Trigonal W2Mo2S7Te from first principles

The starting structure is that of WS2 (P6_3/mmc), with 1/2 of the W replaced by Mo and 1/8 of the S replaced by Te in one ordered arrangement.

How was it computed?
The geometry is from PBE+D3(BJ) (VASP, 450 eV cutoff) under symmetry constraints.

Computing times, on virtual CPUs of a shared server
Method | k-points | One run
PBE+D3(BJ) (VASP) | 12×12×2 | 51 s on 16 CPUs
One run is the wall time to compute the 12-atom cell from scratch, at fixed geometry with those k-points, plus any analysis of its bands, orbitals and charges, which differs between methods.

Spin-orbit coupling is left out of the properties listed below, though the crystal holds Te and W. The formation energy's elemental references include the S8 molecule.

Where are the atoms?
data_W2Mo2S7Te
_symmetry_space_group_name_H-M 'P3m1'
_symmetry_Int_Tables_number 156
_cell_length_a 3.193
_cell_length_b 3.193
_cell_length_c 24.569
_cell_angle_alpha 90
_cell_angle_beta 90
_cell_angle_gamma 120
loop_
_atom_site_label
_atom_site_fract_x
_atom_site_fract_y
_atom_site_fract_z
S1 0.3333 0.6667 0.6846
S2 0.3333 0.6667 0.5575
S3 0 0 0.8025
S4 0.3333 0.6667 0.1949
S5 0 0 0.4392
S6 0.3333 0.6667 0.0687
S7 0 0 0.313
Mo1 0.3333 0.6667 0.3761
Mo2 0 0 0.1318
Te1 0 0 0.9456
W1 0.3333 0.6667 0.865
W2 0 0 0.621

Mo has 6 S at 2.41 Å.

What does the calculation predict?
Property | PBE+D3(BJ)
Band gap (eV) | 0.10
Formation energy (eV/atom) | −0.835
Volume per atom (Å³) | 18.07